Relaxed structures: Sc4CoPd2Zn

Films of Sc4CoPd2Zn with (10-10) faces were cut to different thicknesses. Each has the bulk's composition, and bare surfaces. Indices refer to the conventional cell of the ordered crystal (R-3m). On the cubic axes of the simpler crystal in which Co and Zn aren't told apart, (10-10) is of the type {211}. The in-plane lattice was held at the bulk's, and all atoms relaxed.

The (10-10) surface of Sc4CoPd2Zn (R-3m), 4.0 Å film, relaxed in r2SCAN:
24
Lattice="4.6047 0 0 0 22.6386 0 0 0 15.6389" pbc="T T F"
Sc 2.302 0.805 6.202
Sc 2.302 6.892 6.439
Zn 2.302 3.691 6.511
Sc 2.302 17.611 6.475
Pd 2.302 20.4 6.712
Sc 2.302 12.666 6.751
Pd 2.302 9.541 6.991
Pd 0 1.988 7.346
Co 2.302 15.038 7.295
Sc 0 4.852 7.695
Co 0 7.546 7.819
Zn 0 18.865 7.819
Sc 0 21.821 7.756
Sc 0 10.241 7.944
Sc 0 15.91 7.883
Co 2.302 0.055 8.344
Pd 0 13.104 8.293
Pd 2.302 5.551 8.648
Sc 2.302 2.427 8.888
Pd 2.302 17.331 8.927
Zn 2.302 11.402 9.128
Sc 2.302 8.2 9.2
Sc 2.302 20.12 9.164
Sc 2.302 14.288 9.436

The (10-10) surface of Sc4CoPd2Zn (R-3m), 4.0 Å film, relaxed in PBEsol:
24
Lattice="4.5686 0 0 0 22.4181 0 0 0 15.6389" pbc="T T F"
Sc 2.284 0.764 6.267
Sc 2.284 6.822 6.447
Sc 2.284 17.451 6.433
Zn 2.284 3.641 6.527
Sc 2.284 12.51 6.72
Pd 2.284 20.201 6.77
Pd 2.284 9.445 6.99
Co 2.284 14.888 7.217
Pd 0 1.966 7.394
Sc 0 4.798 7.703
Co 0 7.473 7.819
Sc 0 15.753 7.835
Zn 0 18.682 7.819
Sc 0 21.611 7.804
Sc 0 10.148 7.936
Pd 0 12.979 8.245
Co 2.284 0.058 8.422
Pd 2.284 5.5 8.649
Sc 2.284 2.436 8.919
Pd 2.284 17.162 8.869
Zn 2.284 11.305 9.112
Sc 2.284 8.123 9.192
Sc 2.284 19.913 9.206
Sc 2.284 14.182 9.372

The (10-10) surface of Sc4CoPd2Zn (R-3m), 4.0 Å film, relaxed in r2SCAN+rVV10:
24
Lattice="4.5865 0 0 0 22.5678 0 0 0 15.6389" pbc="T T F"
Sc 2.293 0.787 6.205
Sc 2.293 6.877 6.431
Sc 2.293 17.555 6.446
Zn 2.293 3.666 6.507
Sc 2.293 12.617 6.743
Pd 2.293 20.327 6.735
Pd 2.293 9.514 7.002
Co 2.293 14.987 7.282
Pd 0 1.976 7.351
Sc 0 4.831 7.682
Co 0 7.523 7.819
Zn 0 18.807 7.819
Sc 0 21.748 7.77
Sc 0 15.865 7.869
Sc 0 10.214 7.957
Pd 0 13.069 8.288
Co 2.293 0.058 8.357
Pd 2.293 5.532 8.637
Sc 2.293 2.428 8.896
Pd 2.293 17.286 8.904
Zn 2.293 11.379 9.132
Sc 2.293 8.169 9.208
Sc 2.293 20.058 9.193
Sc 2.293 14.258 9.434

The (10-10) surface of Sc4CoPd2Zn (R-3m), 5.3 Å film, relaxed in r2SCAN:
32
Lattice="4.6047 0 0 0 22.6386 0 0 0 16.9584" pbc="T T F"
Sc 2.302 17.672 6.327
Sc 2.302 0.878 6.529
Zn 2.302 3.789 6.563
Sc 2.302 12.661 6.625
Pd 2.302 20.549 6.737
Sc 2.302 6.904 6.768
Pd 2.302 9.713 6.79
Co 2.302 15.217 6.917
Sc 0 15.699 7.528
Sc 0 10.312 7.746
Zn 0 18.694 7.702
Sc 0 21.583 7.711
Pd 0 1.844 7.797
Sc 0 4.831 7.839
Pd 0 13.051 8.031
Co 0 7.404 8.182
Co 2.302 0.142 8.776
Pd 2.302 17.134 8.927
Sc 2.302 2.716 9.119
Pd 2.302 5.703 9.161
Sc 2.302 8.601 9.248
Sc 2.302 19.873 9.212
Zn 2.302 11.491 9.257
Sc 2.302 14.486 9.43
Co 0 14.968 10.042
Sc 0 0.642 10.191
Pd 0 9.635 10.221
Pd 0 20.472 10.168
Sc 0 17.524 10.334
Zn 0 3.757 10.396
Sc 0 6.668 10.43
Sc 0 12.512 10.631

The (10-10) surface of Sc4CoPd2Zn (R-3m), 5.3 Å film, relaxed in PBEsol:
32
Lattice="4.5686 0 0 0 22.4181 0 0 0 16.9584" pbc="T T F"
Sc 2.284 17.495 6.354
Sc 2.284 0.852 6.536
Zn 2.284 3.745 6.578
Sc 2.284 12.515 6.612
Sc 2.284 6.835 6.773
Pd 2.284 9.606 6.804
Pd 2.284 20.329 6.754
Co 2.284 15.031 6.935
Sc 0 15.58 7.571
Sc 0 10.223 7.748
Zn 0 18.519 7.719
Sc 0 21.376 7.715
Pd 0 1.824 7.804
Sc 0 4.784 7.847
Pd 0 12.94 8.018
Co 0 7.334 8.188
Co 2.284 0.139 8.771
Pd 2.284 16.951 8.94
Sc 2.284 2.689 9.111
Pd 2.284 5.648 9.154
Sc 2.284 8.515 9.244
Zn 2.284 11.372 9.239
Sc 2.284 19.668 9.21
Sc 2.284 14.311 9.387
Co 0 14.86 10.024
Sc 0 0.638 10.186
Pd 0 9.562 10.205
Pd 0 20.284 10.154
Sc 0 17.376 10.347
Zn 0 3.728 10.38
Sc 0 6.621 10.422
Sc 0 12.396 10.604

The (10-10) surface of Sc4CoPd2Zn (R-3m), 5.3 Å film, relaxed in r2SCAN+rVV10:
32
Lattice="4.5865 0 0 0 22.5678 0 0 0 16.9584" pbc="T T F"
Sc 2.293 17.623 6.32
Sc 2.293 0.872 6.526
Zn 2.293 3.77 6.573
Sc 2.293 12.619 6.619
Pd 2.293 20.482 6.743
Sc 2.293 6.882 6.757
Pd 2.293 9.68 6.793
Co 2.293 15.167 6.922
Sc 0 15.655 7.528
Sc 0 10.282 7.744
Zn 0 18.638 7.71
Sc 0 21.519 7.715
Pd 0 1.839 7.802
Sc 0 4.817 7.835
Pd 0 13.014 8.037
Co 0 7.387 8.175
Co 2.293 0.135 8.783
Pd 2.293 17.077 8.921
Sc 2.293 2.706 9.124
Pd 2.293 5.684 9.156
Sc 2.293 8.571 9.244
Zn 2.293 11.452 9.248
Sc 2.293 19.808 9.214
Sc 2.293 14.435 9.431
Co 0 14.924 10.037
Sc 0 0.641 10.202
Pd 0 9.608 10.216
Pd 0 20.411 10.165
Sc 0 17.472 10.339
Zn 0 3.752 10.386
Sc 0 6.65 10.432
Sc 0 12.467 10.639

The (10-10) surface of Sc4CoPd2Zn (R-3m), 6.6 Å film, relaxed in r2SCAN:
40
Lattice="4.6047 0 0 0 22.6386 0 0 0 18.2778" pbc="T T F"
Zn 2.302 3.788 6.437
Sc 2.302 6.831 6.472
Sc 2.302 12.589 6.539
Sc 2.302 17.603 6.489
Sc 2.302 0.816 6.621
Pd 2.302 9.671 6.647
Pd 2.302 20.61 6.819
Co 2.302 15.206 6.993
Sc 0 10.275 7.659
Zn 0 18.742 7.694
Pd 0 1.793 7.799
Sc 0 4.869 7.776
Co 0 7.401 7.822
Sc 0 15.811 7.794
Sc 0 21.64 7.899
Pd 0 13.048 8.014
Sc 2.302 8.421 9.024
Co 2.302 0 9.139
Sc 2.302 2.816 9.056
Pd 2.302 5.641 9.061
Zn 2.302 11.319 9.139
Pd 2.302 16.997 9.217
Sc 2.302 19.822 9.222
Sc 2.302 14.217 9.254
Pd 0 9.591 10.264
Sc 0 0.999 10.378
Sc 0 6.827 10.484
Co 0 15.238 10.456
Sc 0 17.77 10.501
Pd 0 20.845 10.479
Zn 0 3.897 10.584
Sc 0 12.364 10.619
Co 2.302 7.433 11.285
Pd 2.302 2.029 11.458
Pd 2.302 12.968 11.631
Sc 2.302 10.05 11.739
Sc 2.302 21.823 11.657
Sc 2.302 5.036 11.789
Sc 2.302 15.807 11.806
Zn 2.302 18.851 11.841

The (10-10) surface of Sc4CoPd2Zn (R-3m), 6.6 Å film, relaxed in PBEsol:
40
Lattice="4.5686 0 0 0 22.4181 0 0 0 18.2778" pbc="T T F"
Zn 2.284 3.742 6.455
Sc 2.284 6.774 6.503
Sc 2.284 12.462 6.546
Sc 2.284 17.438 6.501
Sc 2.284 0.778 6.64
Pd 2.284 9.578 6.67
Pd 2.284 20.38 6.841
Co 2.284 15.044 7.008
Sc 0 10.177 7.678
Zn 0 18.569 7.702
Pd 0 1.795 7.784
Sc 0 4.824 7.786
Sc 0 15.666 7.803
Co 0 7.332 7.851
Sc 0 21.43 7.921
Pd 0 12.927 8.009
Sc 2.284 2.787 9.043
Sc 2.284 8.345 9.036
Co 2.284 0 9.139
Pd 2.284 5.584 9.073
Zn 2.284 11.209 9.139
Sc 2.284 14.073 9.242
Pd 2.284 16.834 9.204
Sc 2.284 19.631 9.235
Pd 0 9.491 10.269
Sc 0 0.988 10.357
Co 0 15.086 10.426
Sc 0 6.752 10.475
Sc 0 17.594 10.492
Pd 0 20.623 10.494
Zn 0 3.849 10.576
Sc 0 12.241 10.599
Co 2.284 7.374 11.27
Pd 2.284 2.039 11.437
Pd 2.284 12.84 11.608
Sc 2.284 21.64 11.638
Sc 2.284 9.956 11.732
Sc 2.284 4.98 11.777
Sc 2.284 15.644 11.775
Zn 2.284 18.676 11.823

The (10-10) surface of Sc4CoPd2Zn (R-3m), 6.6 Å film, relaxed in r2SCAN+rVV10:
40
Lattice="4.5865 0 0 0 22.5678 0 0 0 18.2778" pbc="T T F"
Zn 2.293 3.77 6.44
Sc 2.293 6.81 6.469
Sc 2.293 12.549 6.536
Sc 2.293 17.554 6.482
Sc 2.293 0.811 6.613
Pd 2.293 9.637 6.654
Pd 2.293 20.541 6.826
Co 2.293 15.157 6.998
Sc 0 10.246 7.662
Zn 0 18.681 7.713
Pd 0 1.79 7.801
Sc 0 4.849 7.772
Co 0 7.382 7.826
Sc 0 15.767 7.798
Sc 0 21.573 7.901
Pd 0 13.012 8.02
Sc 2.293 8.395 9.023
Co 2.293 0 9.139
Sc 2.293 2.807 9.051
Pd 2.293 5.621 9.064
Zn 2.293 11.284 9.139
Pd 2.293 16.947 9.213
Sc 2.293 19.761 9.227
Sc 2.293 14.173 9.255
Pd 0 9.556 10.258
Sc 0 0.995 10.377
Sc 0 6.801 10.48
Co 0 15.186 10.452
Sc 0 17.718 10.506
Pd 0 20.778 10.477
Zn 0 3.887 10.565
Sc 0 12.322 10.616
Co 2.293 7.411 11.28
Pd 2.293 2.027 11.452
Pd 2.293 12.93 11.624
Sc 2.293 10.019 11.742
Sc 2.293 21.757 11.665
Sc 2.293 5.014 11.796
Sc 2.293 15.758 11.809
Zn 2.293 18.798 11.837
